Relaxed structures: NbWB4

One point defect at a time was put into NbWB4: B vacancy (site 2 of 6); B vacancy (site 5 of 6); Nb vacancy. The perfect cell has 48 atoms. Its lattice was held, and the atoms relaxed.

A neutral B vacancy (site 2 of 6) in NbWB4 (P-6m2), 48-atom cell, relaxed in PBE (VASP):
{"group": "P3m1", "cell": {"a": 6.076, "c": 14.348}, "sites": [["B", "1a", 0, 0, 0.0025], ["B", "1a", 0, 0, 0.7646], ["B", "1b", "1/3", "2/3", 0.2771], ["B", "1b", "1/3", "2/3", 0.501], ["B", "1b", "1/3", "2/3", 0.7239], ["B", "1c", "2/3", "1/3", 0.0007], ["B", "1c", "2/3", "1/3", 0.5005], ["B", "3d", 0.0001, 0.5, 0.7652], ["B", "3d", 0.0027, 0.5013, 0.2345], ["B", "3d", 0.1659, 0.3318, 0.498], ["B", "3d", 0.1665, 0.333, 0.001], ["B", "3d", 0.3321, 0.166, 0.4988], ["B", "3d", 0.3334, 0.1667, 0.7235], ["B", "3d", 0.353, 0.1765, 0.2786], ["B", "3d", 0.5, 0.0001, 0.0004], ["Nb", "1b", "1/3", "2/3", 0.1178], ["Nb", "1b", "1/3", "2/3", 0.8829], ["Nb", "3d", 0.3328, 0.1664, 0.8832], ["Nb", "3d", 0.3402, 0.1701, 0.1178], ["W", "1a", 0, 0, 0.3813], ["W", "1a", 0, 0, 0.6103], ["W", "3d", 0.5005, 0.001, 0.611], ["W", "3d", 0.5009, 0.0019, 0.3889]]}

A neutral B vacancy (site 5 of 6) in NbWB4 (P-6m2), 48-atom cell, relaxed in PBE (VASP):
{"group": "P-6m2", "cell": {"a": 6.076, "c": 14.348}, "sites": [["B", "1c", "1/3", "2/3", 0], ["B", "1d", "1/3", "2/3", 0.5], ["B", "1e", "2/3", "1/3", 0], ["B", "2g", 0, 0, 0.2784], ["B", "2i", "2/3", "1/3", 0.2355], ["B", "3j", 0.1667, 0.3334, 0], ["B", "3j", 0.3336, 0.1668, 0], ["B", "3k", 0.3186, 0.1593, 0.5], ["B", "3k", 0.5013, 0.0026, 0.5], ["B", "6n", 0.1663, 0.3325, 0.2358], ["B", "6n", 0.5002, 0.0004, 0.2773], ["Nb", "2g", 0, 0, 0.117], ["Nb", "6n", 0.0004, 0.5002, 0.1176], ["W", "2i", "2/3", "1/3", 0.3892], ["W", "6n", 0.1648, 0.3296, 0.3906]]}

A neutral Nb vacancy in NbWB4 (P-6m2), 48-atom cell, relaxed in PBE (VASP):
{"group": "P3m1", "cell": {"a": 6.076, "c": 14.348}, "sites": [["B", "1a", 0, 0, 0.0005], ["B", "1a", 0, 0, 0.235], ["B", "1a", 0, 0, 0.7672], ["B", "1b", "1/3", "2/3", 0.2756], ["B", "1b", "1/3", "2/3", 0.4986], ["B", "1b", "1/3", "2/3", 0.7267], ["B", "1c", "2/3", "1/3", 0.0022], ["B", "1c", "2/3", "1/3", 0.501], ["B", "3d", 0.0002, 0.5001, 0.2343], ["B", "3d", 0.0033, 0.5017, 0.9974], ["B", "3d", 0.1669, 0.3339, 0.5002], ["B", "3d", 0.1681, 0.3363, 0.9985], ["B", "3d", 0.3325, 0.1662, 0.7249], ["B", "3d", 0.3335, 0.1668, 0.2761], ["B", "3d", 0.334, 0.167, 0.501], ["B", "3d", 0.5018, 0.0036, 0.7639], ["Nb", "1b", "1/3", "2/3", 0.1153], ["Nb", "3d", 0.3337, 0.1669, 0.1159], ["Nb", "3d", 0.3368, 0.1684, 0.8849], ["W", "1a", 0, 0, 0.3881], ["W", "1a", 0, 0, 0.6118], ["W", "3d", 0.0004, 0.5002, 0.3877], ["W", "3d", 0.0075, 0.5038, 0.6136]]}
